Crystal record: Zn4P2IBr (P3m1)

This crystal was built from Zn2PI (P3m1; itself made from ZnSe by substitution) by making a 1 + 1 superlattice of I and Br (0001) planes (on the ordered crystal's own axes).

We optimised the atoms and lattice with plane-wave PBE+D3(BJ) in GPAW, keeping the symmetry. We then ran the hybrid HSE06 (VASP) and TPSS (VASP) on the result. For comparison we relaxed it with the machine-learned potential PET-OMat-S+D3(BJ).

Computing times, on virtual CPUs of a shared server
Method | k-points | One run
PBE+D3(BJ) (GPAW) | 7×7×2 | 6.4 min on 2 CPUs
TPSS (VASP) | 7×7×2 | not given
HSE06 (VASP) | 4×4×1 | not given
PET-OMat-S+D3(BJ) | n/a | under 1 s on 1 CPU
One run is the wall time to compute the 8-atom cell from scratch, at fixed geometry with those k-points, plus any analysis of its bands, orbitals and charges, which differs between methods.

Spin-orbit coupling is left out of the properties listed below, though the crystal holds I. The formation energy's elemental references include the Br2 molecule, the I2 molecule and orthorhombic P.

The crystal is trigonal, P3m1 (No. 156), with a = 4.012 Å, c = 13.930 Å. Its sites are P 1b (1/3, 2/3, 0.4411), 1b (1/3, 2/3, 0.9538); Zn 1c (2/3, 1/3, 0.4516), 1c (2/3, 1/3, 0.9631), 1b (1/3, 2/3, 0.2792), 1b (1/3, 2/3, 0.7920); Br 1c (2/3, 1/3, 0.1864); I 1c (2/3, 1/3, 0.6827).

Property | Method and value
Band gap (eV) | PBE+D3(BJ) gives 0.15, HSE06 gives 1.01, TPSS gives 0.31
Formation energy (eV/atom) | PBE+D3(BJ) gives −0.375, PET-OMat-S+D3(BJ) gives −0.378
Volume per atom (Å³) | PBE+D3(BJ) gives 24.28, PET-OMat-S+D3(BJ) gives 24.33
Bulk modulus (GPa) | PET-OMat-S+D3(BJ) gives 34

The PBE+D3(BJ) gap is so narrow that the bands may be crossed or inverted.

At 0 K, PET-OMat-S+D3(BJ) finds no imaginary vibration in a supercell of 32 atoms.